Crystal record: GdCuGe (P63/mmc)

The starting structure is a calculated one from the Open Quantum Materials Database.

Method
PBEsol: plane-wave DFT, gave the structure
HSE06: hybrid DFT, at the PBEsol geometry
PET-OMat-S: machine-learned potential, relaxed for itself

Computing times, on virtual CPUs of a shared AMD EPYC server
Method | k-points | One run
PBEsol | 11×11×5 | 52 s on 1 CPU
r2SCAN | 11×11×5 | 57 s on 1 CPU
HSE06 | 10×10×5 | 70 s on 16 CPUs
PET-OMat-S | n/a | under 1 s on 1 CPU
One run is the wall time to compute the 6-atom cell from scratch, at fixed geometry with those k-points, plus any analysis of its bands, orbitals and charges, which differs between methods.

PBEsol: Without U the 4f levels lie too near the Fermi level. HSE06: An open 4f shell can settle in one of several states, which need not be the lowest. HSE06 tends to make a metal's bands too wide and its moments too large, so a GGA is often nearer to measurement. The density of states is a broadened average over interpolated bands, and can be 20% or more from the value at the Fermi level itself. Bulk GdCuGe was computed with parallel spins. At its relaxed geometry under PBEsol, the lower of two antiparallel starts ends within 15 meV per magnetic atom, so the true order is left open.

Structure
data_GdCuGe
_symmetry_space_group_name_H-M 'P63/mmc'
_symmetry_Int_Tables_number 194
_cell_length_a 4.189
_cell_length_b 4.189
_cell_length_c 7.47
_cell_angle_alpha 90
_cell_angle_beta 90
_cell_angle_gamma 120
loop_
_atom_site_label
_atom_site_fract_x
_atom_site_fract_y
_atom_site_fract_z
Cu1 0.3333 0.6667 0.25
Ge1 0.6667 0.3333 0.25
Gd1 0 0 0

Properties
Property | Method and value
Formation energy (eV/atom) | PBEsol gives −0.718, PET-OMat-S gives −0.687
Spin moment per atom (μB) | PBEsol gives 2.35, HSE06 gives 2.36
Volume per atom (Å³) | PBEsol gives 18.92, PET-OMat-S gives 19.75
Bulk modulus (GPa) | PBEsol gives 94, PET-OMat-S gives 81
Density of states at E_F (states/eV per atom) | PBEsol gives 0.28, HSE06 gives 0.18

It has no band gap in PBEsol. It has none in HSE06 either.

Stability
At 0 K, PBEsol finds it unstable, with imaginary vibration at the zone centre (down to 49i cm⁻¹), though r2SCAN in a DFT program finds no imaginary vibration at the zone centre.